Co2HfSiGe (Pbcm)

The starting structure is that of Fe2HfSi2 (Pbcm), with Fe replaced by Co, and the Si on one of its sites replaced by Ge.

VASP relaxed the atoms and the lattice in PBE, with PBE PAW potentials (Si, Co, Ge_d, Hf_pv), a 520 eV cutoff, Gaussian smearing of 0.1 eV and 4×4×5 k-points along the computed cell's own vectors. The spins are collinear and spin–orbit coupling is left out, so no moment has an orbital part. An atom's moment is the part within a sphere round it, so the atoms' moments needn't add up to the cell's.

Computing times, on virtual CPUs of a shared Intel Xeon server
Method | k-points | Work | Runs | Total CPU time
PBE (VASP) | 4×4×5 | 1 cell of 20 atoms, relaxed | 8 | 5.4 h
A total includes any relaxation, mostly from another method's geometry, and further runs for band edges, spin states, other properties or references, whose cells and meshes can differ.

A machine-learned potential finds that the relaxed structure, once disturbed, distorts and gains about 7 meV per atom or more. The PBE formation energy is against the pure elements, each relaxed by the same method, and has no fitted corrections. In a test on known compounds, such values lay typically 0.05 eV per atom from measured enthalpies, and over 0.18 in one case of ten. It doesn't show whether the crystal is stable against other compounds.

The crystal is orthorhombic (Pbcm). Its 20-atom cell in fractional coordinates:
a, b, c = 7.471, 6.987, 5.196 Å; α, β, γ = 90°, 90°, 90°
Si 0.6031 0.5364 0.75
Si 0.3969 0.4636 0.25
Si 0.3969 0.0364 0.75
Si 0.6031 0.9636 0.25
Co 0.9134 0.5446 0.75
Co 0.0866 0.4554 0.25
Co 0.0866 0.0446 0.75
Co 0.9134 0.9554 0.25
Co 0.4343 0.75 0
Co 0.5657 0.25 0.5
Co 0.5657 0.25 0
Co 0.4343 0.75 0.5
Ge 0.1017 0.75 0
Ge 0.8983 0.25 0.5
Ge 0.8983 0.25 0
Ge 0.1017 0.75 0.5
Hf 0.75 0.9026 0.75
Hf 0.25 0.0974 0.25
Hf 0.25 0.4026 0.75
Hf 0.75 0.5974 0.25

Spin moments in μB, in the same order of atoms:
PBE: 0.00 0.00 0.00 0.00 0.00 0.00 0.00 0.00 0.00 0.00 0.00 0.00 0.00 0.00 0.00 0.00 0.00 0.00 0.00 0.00

Property | Method and value
Net spin moment of the 20-atom cell | PBE gives 0.00 μB
Formation energy | PBE gives −0.571 eV/atom
Volume | PBE gives 13.56 Å³ per atom

In PBE the state given has no atom with a moment of 0.1 μB or more, and no gap or one of under 0.1 eV. Its spins started with sizes of 2.5 μB on Co. The crystal was first relaxed from a start with parallel spins, and two other patterns of signs were then tried at that geometry. Both ended with much the same moments as the first. An order that wasn't tried may lie lower. The relaxation kept the symmetry of the atoms and their starting spins. Any distortions of under 0.02 Å were then averaged out.